Relaxed structures: Hf3CN2

In Hf3CN2, a fraction x of the Hf atoms was replaced by Zr. Every composition used one cell of 12 atoms with 6 of these sites, and the atoms and the lattice relaxed.

Hf2ZrCN2 (Pm), relaxed in r2SCAN (VASP):
{"group": "Pm", "cell": {"a": 5.617, "b": 3.238, "c": 7.925, "beta": 90.01}, "sites": [["C", "1a", 0.4188, 0, 0.6674], ["C", "1b", 0.5878, 0.5, 0.3342], ["Hf", "1a", 0.7467, 0, 0.4997], ["Hf", "1b", 0.2548, 0.5, 0.5009], ["Hf", "1b", 0.5805, 0.5, 0.8313], ["Hf", "1b", 0.9132, 0.5, 0.1684], ["N", "1a", 0.078, 0, 0.3314], ["N", "1a", 0.7538, 0, 0.0018], ["N", "1b", 0.2465, 0.5, 0.9989], ["N", "1b", 0.9146, 0.5, 0.6661], ["Zr", "1a", 0.0868, 0, 0.8316], ["Zr", "1a", 0.4183, 0, 0.1683]]}

Hf2ZrCN2 (Pm), relaxed in PBEsol (VASP):
{"group": "Pm", "cell": {"a": 5.581, "b": 3.22, "c": 7.878, "beta": 90.02}, "sites": [["C", "1a", 0.4184, 0, 0.6673], ["C", "1b", 0.5871, 0.5, 0.334], ["Hf", "1a", 0.7478, 0, 0.4999], ["Hf", "1b", 0.2533, 0.5, 0.5006], ["Hf", "1b", 0.5813, 0.5, 0.8322], ["Hf", "1b", 0.9144, 0.5, 0.1678], ["N", "1a", 0.079, 0, 0.3317], ["N", "1a", 0.753, 0, 0.0017], ["N", "1b", 0.2473, 0.5, 0.9988], ["N", "1b", 0.9148, 0.5, 0.6662], ["Zr", "1a", 0.0858, 0, 0.832], ["Zr", "1a", 0.4179, 0, 0.1677]]}

Hf3Zr3C2N4 (Pm), relaxed in PBEsol (VASP):
{"group": "Pm", "cell": {"a": 5.594, "b": 3.228, "c": 7.897, "beta": 90.04}, "sites": [["C", "1a", 0.4155, 0, 0.6685], ["C", "1b", 0.5841, 0.5, 0.3316], ["Hf", "1a", 0.0858, 0, 0.832], ["Hf", "1a", 0.4186, 0, 0.1682], ["Hf", "1a", 0.7471, 0, 0.4995], ["N", "1a", 0.0826, 0, 0.3296], ["N", "1a", 0.753, 0, 0.0012], ["N", "1b", 0.2469, 0.5, 0.9983], ["N", "1b", 0.9181, 0.5, 0.6707], ["Zr", "1b", 0.2519, 0.5, 0.5], ["Zr", "1b", 0.582, 0.5, 0.8326], ["Zr", "1b", 0.9145, 0.5, 0.1678]]}

HfZr5C2N4 (Pm), relaxed in PBEsol (VASP):
{"group": "Pm", "cell": {"a": 5.621, "b": 3.242, "c": 7.934, "beta": 90.03}, "sites": [["C", "1a", 0.413, 0, 0.6658], ["C", "1b", 0.5818, 0.5, 0.3327], ["Hf", "1b", 0.2519, 0.5, 0.5002], ["N", "1a", 0.085, 0, 0.3337], ["N", "1a", 0.7524, 0, 0.0017], ["N", "1b", 0.2473, 0.5, 0.9982], ["N", "1b", 0.921, 0.5, 0.668], ["Zr", "1a", 0.0852, 0, 0.8324], ["Zr", "1a", 0.418, 0, 0.1672], ["Zr", "1a", 0.7479, 0, 0.4999], ["Zr", "1b", 0.5821, 0.5, 0.8323], ["Zr", "1b", 0.9143, 0.5, 0.1678]]}

Zr3CN2 (P21/m), relaxed in PBEsol (VASP):
{"group": "P2_1/m", "cell": {"a": 5.634, "b": 3.251, "c": 7.953, "beta": 90.04}, "sites": [["C", "2e", 0.4157, 0.25, 0.6684], ["N", "2e", 0.0822, 0.25, 0.3294], ["N", "2e", 0.2472, 0.75, 0.9983], ["Zr", "2e", 0.0854, 0.25, 0.8322], ["Zr", "2e", 0.2517, 0.75, 0.5001], ["Zr", "2e", 0.4179, 0.25, 0.1675]]}
